Relaxed structures: In3As2Sb

One point defect at a time was put into In3As2Sb: As vacancy; As interstitial. The perfect cell has 30 atoms. Its lattice was held, and the atoms relaxed.

A neutral As vacancy in In3As2Sb (I-4m2), 30-atom cell, relaxed in PBEsol (VASP):
29
Lattice="8.8352 -4.4176 0 -4.4176 -8.8352 0 -2.2088 6.6264 -9.3202" pbc="T T T"
Sb 0 -4.418 -9.316
Sb 4.466 -0.058 -9.299
Sb -0.049 0.058 -9.299
In -4.418 -2.209 -7.732
In 4.373 -2.29 -7.604
In -0.021 -2.202 -7.616
In 4.438 2.202 -7.616
In 0.045 2.29 -7.604
As -2.209 2.209 -6.15
As 2.236 -6.631 -6.137
As -2.236 -2.205 -6.137
As 2.161 -2.249 -6.062
As 2.257 2.249 -6.062
In 2.194 -8.86 -4.646
In 2.273 -4.487 -4.554
In -2.273 -4.348 -4.554
In -2.194 0.024 -4.646
In 2.209 0 -4.602
As 4.376 -8.862 -3.076
As 0.014 -8.71 -3.133
As 4.46 -4.39 -3.076
As -0.014 -0.126 -3.133
In 0.184 -6.188 -2.046
In -0.184 -2.647 -2.046
In 4.477 -11.139 -1.636
In 4.418 -6.626 -1.594
In 4.358 -2.114 -1.636
Sb -1.996 -6.599 -0.136
Sb 1.996 -2.236 -0.136

A neutral As interstitial in In3As2Sb (I-4m2), 30-atom cell, relaxed in PBEsol (VASP):
31
Lattice="8.8352 -4.4176 0 -4.4176 -8.8352 0 -2.2088 6.6264 -9.3202" pbc="T T T"
Sb -0.105 -4.361 -9.264
Sb 0.02 4.365 -9.259
In -3.568 1.813 -7.791
In -0.253 -2.107 -7.68
In 4.484 2.216 -7.659
In -4.446 -2.235 -7.62
In 0.392 2.163 -7.627
As 3.673 -0.866 -6.772
As 2.211 -6.659 -6.163
As -2.32 -2.18 -6.089
As 1.753 -2.121 -5.977
As -1.696 2.057 -6.045
As 2.406 2.176 -6.007
In 2.118 -8.931 -4.803
In -2.258 -4.407 -4.677
In 2.178 -4.438 -4.711
In -2.17 -0.063 -4.532
In 1.942 0.06 -4.414
As -0.051 -8.936 -3.273
As 4.329 -8.843 -3.275
As -0.033 -4.442 -3.224
As 4.369 -4.401 -3.215
As -0.156 -0.03 -2.825
In 0.023 -6.706 -1.858
In 4.317 -6.656 -1.821
In 4.374 -2.224 -1.715
In 4.287 -10.895 -1.631
In -0.011 -2.403 -1.567
Sb -2.193 -6.775 -0.154
Sb 2.163 -6.571 -0.066
Sb 6.461 -6.668 0
